Relaxed structures: HfSe2

In HfSe2, every Hf atom was replaced by Ti, Zr or W. Each began in the structure of HfSe2, and the atoms and the lattice relaxed within its symmetry.

HfSe2 (P63/mmc), relaxed in rVV10 (VASP):
{"group": "P6_3/mmc", "cell": {"a": 3.707, "c": 13.019}, "sites": [["Hf", "2c", "1/3", "2/3", 0.25], ["Se", "4f", "1/3", "2/3", 0.62]]}

TiSe2 (P63/mmc), relaxed in rVV10 (VASP):
{"group": "P6_3/mmc", "cell": {"a": 3.535, "c": 12.706}, "sites": [["Se", "4f", "1/3", "2/3", 0.6222], ["Ti", "2c", "1/3", "2/3", 0.25]]}

ZrSe2 (P63/mmc), relaxed in rVV10 (VASP):
{"group": "P6_3/mmc", "cell": {"a": 3.742, "c": 12.944}, "sites": [["Se", "4f", "1/3", "2/3", 0.6187], ["Zr", "2c", "1/3", "2/3", 0.25]]}

WSe2 (P63/mmc), held on the lattice of HfSe2, relaxed in rVV10 (VASP):
{"group": "P6_3/mmc", "cell": {"a": 3.707, "c": 13.02}, "sites": [["Se", "4f", "1/3", "2/3", 0.6273], ["W", "2c", "1/3", "2/3", 0.25]]}
